Relaxed structures: MgCdZnS3

Biaxial strain was applied to MgCdZnS3 in the (0001) plane. Positive strain is tensile. Indices refer to the conventional cell of the ordered crystal (P3m1). The atoms and the rest of the lattice relaxed, so that the only stress is the imposed one.

MgCdZnS3 (P3m1), relaxed in r2SCAN (VASP):
{"group": "P3m1", "cell": {"a": 3.978, "c": 9.835}, "sites": [["Cd", "1a", 0, 0, 0.9917], ["Mg", "1b", "1/3", "2/3", 0.3425], ["S", "1a", 0, 0, 0.734], ["S", "1b", "1/3", "2/3", 0.0949], ["S", "1c", "2/3", "1/3", 0.4248], ["Zn", "1c", "2/3", "1/3", 0.6621]]}

MgCdZnS3 (P3m1), -1.2% biaxial strain in the (0001) plane, relaxed in r2SCAN (VASP):
{"group": "P3m1", "cell": {"a": 3.93, "c": 9.927}, "sites": [["Cd", "1a", 0, 0, 0.9898], ["Mg", "1b", "1/3", "2/3", 0.3413], ["S", "1a", 0, 0, 0.735], ["S", "1b", "1/3", "2/3", 0.0964], ["S", "1c", "2/3", "1/3", 0.4265], ["Zn", "1c", "2/3", "1/3", 0.661]]}

MgCdZnS3 (P3m1), -1.2% biaxial strain in the (0001) plane, relaxed in PBEsol (Quantum ESPRESSO):
{"group": "P3m1", "cell": {"a": 3.909, "c": 9.875}, "sites": [["Cd", "1a", 0, 0, 0.9892], ["Mg", "1b", "1/3", "2/3", 0.3407], ["S", "1a", 0, 0, 0.7354], ["S", "1b", "1/3", "2/3", 0.0945], ["S", "1c", "2/3", "1/3", 0.4278], ["Zn", "1c", "2/3", "1/3", 0.6623]]}

MgCdZnS3 (P3m1), -2.4% biaxial strain in the (0001) plane, relaxed in r2SCAN (VASP):
{"group": "P3m1", "cell": {"a": 3.882, "c": 10.015}, "sites": [["Cd", "1a", 0, 0, 0.9878], ["Mg", "1b", "1/3", "2/3", 0.3401], ["S", "1a", 0, 0, 0.736], ["S", "1b", "1/3", "2/3", 0.0978], ["S", "1c", "2/3", "1/3", 0.4281], ["Zn", "1c", "2/3", "1/3", 0.6601]]}

MgCdZnS3 (P3m1), -2.4% biaxial strain in the (0001) plane, relaxed in PBEsol (Quantum ESPRESSO):
{"group": "P3m1", "cell": {"a": 3.862, "c": 9.968}, "sites": [["Cd", "1a", 0, 0, 0.9872], ["Mg", "1b", "1/3", "2/3", 0.3394], ["S", "1a", 0, 0, 0.7365], ["S", "1b", "1/3", "2/3", 0.0959], ["S", "1c", "2/3", "1/3", 0.4296], ["Zn", "1c", "2/3", "1/3", 0.6613]]}

MgCdZnS3 (P3m1), -3.6% biaxial strain in the (0001) plane, relaxed in r2SCAN (VASP):
{"group": "P3m1", "cell": {"a": 3.835, "c": 10.102}, "sites": [["Cd", "1a", 0, 0, 0.9859], ["Mg", "1b", "1/3", "2/3", 0.3389], ["S", "1a", 0, 0, 0.7371], ["S", "1b", "1/3", "2/3", 0.0991], ["S", "1c", "2/3", "1/3", 0.4298], ["Zn", "1c", "2/3", "1/3", 0.6592]]}

MgCdZnS3 (P3m1), -3.6% biaxial strain in the (0001) plane, relaxed in PBEsol (Quantum ESPRESSO):
{"group": "P3m1", "cell": {"a": 3.814, "c": 10.06}, "sites": [["Cd", "1a", 0, 0, 0.9852], ["Mg", "1b", "1/3", "2/3", 0.3382], ["S", "1a", 0, 0, 0.7377], ["S", "1b", "1/3", "2/3", 0.0974], ["S", "1c", "2/3", "1/3", 0.4313], ["Zn", "1c", "2/3", "1/3", 0.6602]]}

MgCdZnS3 (P3m1), -3.6% biaxial strain in the (0001) plane, other dimensions held, relaxed in r2SCAN (VASP):
{"group": "P3m1", "cell": {"a": 3.835, "c": 9.836}, "sites": [["Cd", "1a", 0, 0, 0.9874], ["Mg", "1b", "1/3", "2/3", 0.3405], ["S", "1a", 0, 0, 0.7353], ["S", "1b", "1/3", "2/3", 0.0984], ["S", "1c", "2/3", "1/3", 0.4278], ["Zn", "1c", "2/3", "1/3", 0.6605]]}

MgCdZnS3 (P3m1), -3.6% biaxial strain in the (0001) plane, other dimensions held, relaxed in PBEsol (Quantum ESPRESSO):
{"group": "P3m1", "cell": {"a": 3.814, "c": 9.782}, "sites": [["Cd", "1a", 0, 0, 0.9868], ["Mg", "1b", "1/3", "2/3", 0.3398], ["S", "1a", 0, 0, 0.7357], ["S", "1b", "1/3", "2/3", 0.0966], ["S", "1c", "2/3", "1/3", 0.4292], ["Zn", "1c", "2/3", "1/3", 0.6619]]}
